Relaxed structures: Pb3Sn3S4Se2

In Pb3Sn3S4Se2, a fraction x of the Se atoms was replaced by Te. Every composition used one cell of 24 atoms with 4 of these sites, and the atoms and the lattice relaxed.

Pb3Sn3S4Se2 (Cm), relaxed in PBEsol:
{"group": "Cm", "cell": {"a": 7.212, "b": 4.164, "c": 20.397, "beta": 90.05}, "sites": [["Pb", "2a", 0.1669, 0.5, 0.3314], ["Pb", "2a", 0.3336, 0, 0.1644], ["Pb", "2a", 0.4999, 0.5, 0.4984], ["S", "2a", 0.1662, 0.5, 0.0794], ["S", "2a", 0.333, 0, 0.4147], ["S", "2a", 0.4995, 0.5, 0.2472], ["S", "2a", 0.4998, 0.5, 0.7521], ["Se", "2a", 0.1665, 0.5, 0.5891], ["Se", "2a", 0.333, 0, 0.9158], ["Sn", "2a", 0.0009, 0, 0.0021], ["Sn", "2a", 0.1674, 0.5, 0.8311], ["Sn", "2a", 0.3333, 0, 0.6741]]}

Pb3Sn3S4Te2 (Cm), relaxed in PBEsol:
{"group": "Cm", "cell": {"a": 7.359, "b": 4.248, "c": 20.716, "beta": 90.03}, "sites": [["Pb", "2a", 0.0005, 0, 0.4881], ["Pb", "2a", 0.1678, 0.5, 0.3281], ["Pb", "2a", 0.3349, 0, 0.1679], ["S", "2a", 0.1644, 0.5, 0.0856], ["S", "2a", 0.3311, 0, 0.4078], ["S", "2a", 0.4976, 0.5, 0.2467], ["S", "2a", 0.4978, 0.5, 0.7517], ["Sn", "2a", 0.0037, 0, 0.013], ["Sn", "2a", 0.1701, 0.5, 0.8274], ["Sn", "2a", 0.3344, 0, 0.6785], ["Te", "2a", 0.1653, 0.5, 0.5862], ["Te", "2a", 0.3324, 0, 0.9189]]}
